Relaxed structures: Mg3Zn5Te8

One point defect at a time was put into Mg3Zn5Te8: Mg vacancy (site 2 of 2); Zn vacancy (site 1 of 3); Te vacancy (site 5 of 5). The perfect cell has 32 atoms. Its lattice was held, and the atoms relaxed.

Mg3Zn5Te8 (Pmm2), relaxed in PBEsol (Quantum ESPRESSO):
{"group": "Pmm2", "cell": {"a": 4.371, "b": 17.531, "c": 6.239}, "sites": [["Mg", "1b", 0, 0.5, 0.4984], ["Mg", "2g", 0, 0.2459, 0.4994], ["Te", "1c", 0.5, 0, 0.2615], ["Te", "1d", 0.5, 0.5, 0.2299], ["Te", "2g", 0, 0.1184, 0.7626], ["Te", "2g", 0, 0.3731, 0.7611], ["Te", "2h", 0.5, 0.2475, 0.2298], ["Zn", "1a", 0, 0, 0.5036], ["Zn", "2h", 0.5, 0.1199, 0.0025], ["Zn", "2h", 0.5, 0.3737, 0.9978]]}

A neutral Mg vacancy (site 2 of 2) in Mg3Zn5Te8 (Pmm2), 32-atom cell, spin-polarized, relaxed in PBEsol (Quantum ESPRESSO):
{"group": "Amm2", "cell": {"a": 17.531, "b": 8.743, "c": 12.479}, "sites": [["Mg", "2b", 0.5, 0, 0.259], ["Mg", "4c", 0.2488, 0, 0.2512], ["Mg", "4c", 0.2588, 0, 0.7471], ["Te", "4c", 0.1195, 0, 0.1198], ["Te", "4c", 0.1224, 0, 0.6214], ["Te", "4c", 0.3756, 0, 0.1194], ["Te", "4c", 0.3939, 0, 0.6226], ["Te", "4d", 0, 0.2496, 0.371], ["Te", "4e", 0.5, 0.2212, 0.8712], ["Te", "8f", 0.2515, 0.2494, 0.8869], ["Zn", "2a", 0, 0, 0.2483], ["Zn", "2a", 0, 0, 0.7485], ["Zn", "8f", 0.1225, 0.2498, 0.4989], ["Zn", "8f", 0.3822, 0.2468, 0.5005]]}

A neutral Zn vacancy (site 1 of 3) in Mg3Zn5Te8 (Pmm2), 32-atom cell, spin-polarized, relaxed in PBEsol (Quantum ESPRESSO):
31
Lattice="-4.3713 0 -6.2393 4.3713 0 -6.2393 0 -17.531 0" pbc="T T T"
Mg 0.003 -13.192 -9.352
Mg 0.101 -8.697 -9.391
Mg 0.101 -4.384 -9.387
Zn 0.001 -0.028 -9.323
Te 0.004 -15.46 -7.72
Te 0 -10.948 -7.728
Te 0.002 -2.115 -7.72
Te -0.051 -6.54 -7.631
Zn 2.186 -6.558 -6.272
Zn -2.186 -15.424 -6.216
Zn 2.186 -15.425 -6.205
Zn -2.186 -10.86 -6.192
Zn 2.186 -10.932 -6.247
Zn -2.186 -2.216 -6.162
Zn 2.186 -2.151 -6.212
Te -2.186 -8.536 -5
Te -2.186 -4.557 -5.002
Te -2.186 -13.161 -4.819
Te 2.186 -13.177 -4.803
Te 2.186 -8.75 -4.751
Te 2.186 -4.358 -4.754
Te -2.186 -0.027 -4.613
Te 2.186 -0.016 -4.603
Mg -0.101 -8.697 -3.152
Mg -0.003 -13.192 -3.113
Mg -0.101 -4.384 -3.148
Zn -0.001 -0.028 -3.084
Te -0.004 -15.46 -1.481
Te 0 -10.948 -1.489
Te -0.002 -2.115 -1.481
Te 0.051 -6.54 -1.391

A neutral Te vacancy (site 5 of 5) in Mg3Zn5Te8 (Pmm2), 32-atom cell, relaxed in PBEsol (Quantum ESPRESSO):
{"group": "Amm2", "cell": {"a": 17.531, "b": 8.743, "c": 12.479}, "sites": [["Mg", "4e", 0.5, 0.2487, 0.0015], ["Mg", "8f", 0.245, 0.2444, 0.0056], ["Te", "2a", 0, 0, 0.6274], ["Te", "2b", 0.5, 0, 0.1393], ["Te", "2b", 0.5, 0, 0.6364], ["Te", "4c", 0.2289, 0, 0.1432], ["Te", "4c", 0.2476, 0, 0.6368], ["Te", "8f", 0.12, 0.2435, 0.366], ["Te", "8f", 0.3713, 0.2489, 0.3711], ["Zn", "4c", 0.0729, 0, 0.2347], ["Zn", "4c", 0.1224, 0, 0.7549], ["Zn", "4c", 0.365, 0, 0.2488], ["Zn", "4c", 0.3741, 0, 0.7537], ["Zn", "4d", 0, 0.2124, 0.4801]]}
